CdZn2STe2 (Imm2)

The starting structure is that of ZnTe (F-43m), with 1/3 of the Zn replaced by Cd and 1/3 of the Te replaced by S in one ordered arrangement.

Method
The geometry is from HSE06 (our DFT code, 420 eV cutoff) under symmetry constraints. Single-point runs followed with r2SCAN+SOC (our DFT code). Values from r2SCAN (our DFT code) follow a separate relaxation.

Computing times, on virtual CPUs of a shared AMD EPYC server
Method | k-points | One run
HSE06 (our DFT code) | 6×6×6 | 2.7 min on 4 CPUs
HSE06 (VASP) | 4×4×4 | not given
r2SCAN (our DFT code) | 6×6×6 | 70 s on 1 CPU
r2SCAN+SOC (our DFT code) | 6×6×6 | 92 s on 2 CPUs
HISS+SOC (our DFT code) | 4×4×4 | 7.5 min on 4 CPUs
One run is the wall time to compute the 6-atom cell from scratch, at fixed geometry with those k-points, plus any analysis of its bands, orbitals and charges, which differs between methods. Semilocal runs correct the energies, forces and stresses of HSE06 (VASP) and HISS+SOC (our DFT code) for a coarse k-mesh, and a single run's time leaves them out.

The formation energy's elemental references include the S8 molecule.

Structure
The crystal is orthorhombic (Imm2). Its primitive cell in fractional coordinates:
a, b, c = 4.254, 4.309, 9.56 Å; α, β, γ = 103.02°, 102.86°, 90°
S 0.4079 0.9079 0.8158
Zn 0.8418 0.8418 0.6837
Zn 0.1707 0.1707 0.3414
Cd 0.4859 0.4859 0.9719
Te 0.7573 0.2573 0.5145
Te 0.0863 0.5863 0.1727

Cd has 2 S at 2.58 and 2 Te at 2.80 Å.

Properties
Band gap (eV): HSE06 gives 1.59, r2SCAN gives 1.17, r2SCAN+SOC gives 1.00
Formation energy (eV/atom): HSE06 gives −0.658, r2SCAN gives −0.635
Volume per atom (Å³): HSE06 gives 27.70, r2SCAN gives 27.38
Harmonic-mean electron mass (m_e): r2SCAN gives 0.124, r2SCAN+SOC gives 0.117
Harmonic-mean hole mass (m_e): r2SCAN gives 0.26, r2SCAN+SOC gives 0.22

In HSE06 the gap is direct; the valence edge is mainly Te p; the conduction edge is mainly Zn s and Te s. Local-orbital PBEsol in the program CP2K disagrees on the band gap, giving 0.56 eV. PBEsol in our DFT code disagrees on the formation energy, giving −0.468 eV/atom.

Stability
At 0 K, PBEsol in our DFT code finds no imaginary vibration at the zone centre.